Crystal record: Ru2Ta2C3 (C2/m)

This crystal was built from Cr2Ta2C3 (C2/m) by replacing Cr by Ru.

Method
r2SCAN: meta-GGA DFT, gave the structure
PBEsol: plane-wave DFT, relaxed for itself
MACE-MPA-0: machine-learned potential, relaxed for itself

Computing times, on virtual CPUs of a shared AMD EPYC server
Method | k-points | One run
r2SCAN | 13×13×8 | 2.1 min on 1 CPU
PBEsol | 13×13×8 | 80 s on 1 CPU
r2SCAN+rVV10 | 13×13×8 | 70 s on 1 CPU
HSE03 | 11×11×7 | 51 s on 8 CPUs
MACE-MPA-0 | n/a | under 1 s on 1 CPU
One run is the wall time to compute the 7-atom cell from scratch, at fixed geometry with those k-points, plus any analysis of its bands, orbitals and charges, which differs between methods.

The formation energy's elemental references include diamond-cubic C. The density of states is a broadened average over interpolated bands, and can be 20% or more from the value at the Fermi level itself.

Structure
{"space_group": "C2/m (No. 12)", "abc_angstrom": [10.256, 3.206, 5.21], "angles": [90, 105.3, 90], "sites": [["C", "2a", 0, 0, 0], ["C", "4i", 0.2412, 0, 0.7501], ["Ru", "4i", 0.1562, 0, 0.3486], ["Ta", "4i", 0.3861, 0, 0.1423]]}

Stability
At 0 K, PBEsol finds no imaginary vibration at the zone centre.

Properties
Formation energy (eV/atom): r2SCAN gives −0.181, PBEsol gives −0.151, MACE-MPA-0 gives −0.163
Volume per atom (Å³): r2SCAN gives 11.80, PBEsol gives 11.60, MACE-MPA-0 gives 11.64
Bulk modulus (GPa): r2SCAN gives 251, PBEsol gives 258, MACE-MPA-0 gives 205
Density of states at E_F (states/eV per atom): r2SCAN gives 0.34, PBEsol gives 0.35
Shear modulus (GPa): r2SCAN gives 122, PBEsol gives 125, MACE-MPA-0 gives 98
Debye temperature from elasticity (K): r2SCAN gives 464, PBEsol gives 468, MACE-MPA-0 gives 415
Highest phonon at Γ (cm⁻¹): PBEsol gives 720, MACE-MPA-0 gives 604

It has no band gap in r2SCAN, and the states at the Fermi level are mainly Ru d and Ta d. It has none in HSE03 either.